Relaxed structures: LaAuS2

In LaAuS2, every Au atom was replaced by Cu or In. Each began in the structure of LaAuS2, and the atoms and the lattice relaxed within its symmetry.

LaAuS2 (R-3m), relaxed in PBEsol (VASP):
{"group": "R-3m", "cell": {"a": 4.422, "c": 21.429}, "sites": [["Au", "3b", 0, 0, 0.5], ["La", "3a", 0, 0, 0], ["S", "6c", 0, 0, 0.3944]]}

LaAuS2 (R-3m), relaxed in vdW-DF3-opt2 (Quantum ESPRESSO):
{"group": "R-3m", "cell": {"a": 4.417, "c": 21.849}, "sites": [["Au", "3b", 0, 0, 0.5], ["La", "3a", 0, 0, 0], ["S", "6c", 0, 0, 0.3951]]}

LaCuS2 (R-3m), relaxed in vdW-DF3-opt2 (Quantum ESPRESSO):
{"group": "R-3m", "cell": {"a": 4.384, "c": 20.995}, "sites": [["Cu", "3b", 0, 0, 0.5], ["La", "3a", 0, 0, 0], ["S", "6c", 0, 0, 0.3992]]}

LaInS2 (R-3m), unstable to distortion according to a learned potential, relaxed in r2SCAN (VASP):
{"group": "R-3m", "cell": {"a": 4.276, "c": 25.811}, "sites": [["In", "3b", 0, 0, 0.5], ["La", "3a", 0, 0, 0], ["S", "6c", 0, 0, 0.3915]]}

LaInS2 (R-3m), unstable to distortion according to a learned potential, relaxed in PBEsol (VASP):
{"group": "R-3m", "cell": {"a": 4.216, "c": 25.456}, "sites": [["In", "3b", 0, 0, 0.5], ["La", "3a", 0, 0, 0], ["S", "6c", 0, 0, 0.3917]]}

LaInS2 (R-3m), unstable to distortion according to a learned potential, relaxed in vdW-DF3-opt2 (Quantum ESPRESSO):
{"group": "R-3m", "cell": {"a": 4.241, "c": 25.835}, "sites": [["In", "3b", 0, 0, 0.5], ["La", "3a", 0, 0, 0], ["S", "6c", 0, 0, 0.3916]]}

LaInS2 (R-3m), held on the lattice of LaAuS2, relaxed in r2SCAN (VASP):
{"group": "R-3m", "cell": {"a": 4.448, "c": 21.773}, "sites": [["In", "3b", 0, 0, 0.5], ["La", "3a", 0, 0, 0], ["S", "6c", 0, 0, 0.3847]]}

LaInS2 (R-3m), held on the lattice of LaAuS2, relaxed in PBEsol (VASP):
{"group": "R-3m", "cell": {"a": 4.422, "c": 21.429}, "sites": [["In", "3b", 0, 0, 0.5], ["La", "3a", 0, 0, 0], ["S", "6c", 0, 0, 0.3838]]}

LaInS2 (R-3m), held on the lattice of LaAuS2, relaxed in vdW-DF3-opt2 (Quantum ESPRESSO):
{"group": "R-3m", "cell": {"a": 4.417, "c": 21.849}, "sites": [["In", "3b", 0, 0, 0.5], ["La", "3a", 0, 0, 0], ["S", "6c", 0, 0, 0.3847]]}
